Tetragonal BaFeSn2O6 from first principles

This crystal was built from BaPbSn2O6 (P4/mmm; itself made from PbTiO3 by substitution) by replacing Pb by Fe.

The geometry is from PBEsol (Quantum ESPRESSO, 60 Ry cutoff) under symmetry constraints. Values from the machine-learned potential MACE-MPA-0 follow a separate relaxation.

Computing times, on virtual CPUs of a shared server
Method | k-points | One run
PBEsol (Quantum ESPRESSO) | 7×7×4 | 3.3 min on 8 CPUs
MACE-MPA-0 | n/a | under 1 s on 1 CPU
One run is the wall time to compute the 10-atom cell from scratch, at fixed geometry with those k-points, plus any analysis of its bands, orbitals and charges, which differs between methods.

A machine-learned potential finds that this structure, once disturbed, distorts and gains at least 167 meV per atom. The density of states is a broadened average over interpolated bands, and can be 20% or more from the value at the Fermi level itself. PBEsol often misses the gap of magnetic compounds like this one. The spins were started parallel, and another order may lie lower.

data_BaFeSn2O6
_symmetry_space_group_name_H-M 'P4/mmm'
_symmetry_Int_Tables_number 123
_cell_length_a 4.061
_cell_length_b 4.061
_cell_length_c 8.06
_cell_angle_alpha 90
_cell_angle_beta 90
_cell_angle_gamma 90
loop_
_atom_site_label
_atom_site_fract_x
_atom_site_fract_y
_atom_site_fract_z
O1 0 0.5 0.2351
O2 0.5 0.5 0
O3 0.5 0.5 0.5
Sn1 0.5 0.5 0.243
Ba1 0 0 0.5
Fe1 0 0 0

At 0 K, MACE-MPA-0 finds it unstable, with imaginary vibration at the zone centre (down to 207i cm⁻¹).

Formation energy (eV/atom): PBEsol gives −1.482
Spin moment per atom (μB): PBEsol gives 0.40
Volume per atom (Å³): PBEsol gives 13.29, MACE-MPA-0 gives 13.84
Density of states at E_F (states/eV per atom): PBEsol gives 0.37

It has no band gap in PBEsol, and the states at the Fermi level are mainly Fe d.